Relaxed structures: TaN

The amount of O in TaN was varied, by putting it in place of one N atom in cells of 36, 16 and 8 atoms. In each cell the atoms and the lattice relaxed.

O substituting for N in TaN (P-6m2), 5.56% O, relaxed in PBEsol (VASP):
{"group": "R3m", "cell": {"a": 8.776, "c": 17.264}, "sites": [["N", "3a", 0, 0, 0.0555], ["N", "3a", 0, 0, 0.3887], ["N", "3a", 0, 0, 0.5556], ["N", "3a", 0, 0, 0.7224], ["N", "3a", 0, 0, 0.8889], ["N", "18c", 0.0002, 0.3338, 0.0556], ["N", "18c", 0.0006, 0.3325, 0.2222], ["O", "3a", 0, 0, 0.2222], ["Ta", "9b", 0.1089, 0.5545, 0.8046], ["Ta", "9b", 0.109, 0.5545, 0.9731], ["Ta", "9b", 0.1109, 0.5555, 0.6387], ["Ta", "9b", 0.1109, 0.5555, 0.4723], ["Ta", "9b", 0.111, 0.222, 0.4724], ["Ta", "9b", 0.111, 0.2221, 0.6389]]}

O substituting for N in TaN (P-6m2), 12.5% O, relaxed in PBEsol (VASP):
{"group": "P-6m2", "cell": {"a": 5.851, "c": 5.766}, "sites": [["N", "1b", 0, 0, 0.5], ["N", "3j", 0.0008, 0.5004, 0], ["N", "3k", 0.0018, 0.5009, 0.5], ["O", "1a", 0, 0, 0], ["Ta", "2i", "2/3", "1/3", 0.2494], ["Ta", "6n", 0.1681, 0.3363, 0.2525]]}

O substituting for N in TaN (P-6m2), 25% O, relaxed in PBEsol (VASP):
8
Lattice="-2.9189 0 -2.9105 2.9189 0 -2.9105 0 -5.0529 -2.9105" pbc="T T T"
O -1.459 -4.218 -5.821
N 1.459 -4.216 -5.821
N 0.006 -1.676 -5.821
Ta 1.459 -2.509 -4.384
Ta 0 -0.02 -4.366
Ta -1.459 -2.509 -4.348
N -0.006 -1.676 -2.911
Ta 0 -0.02 -1.455
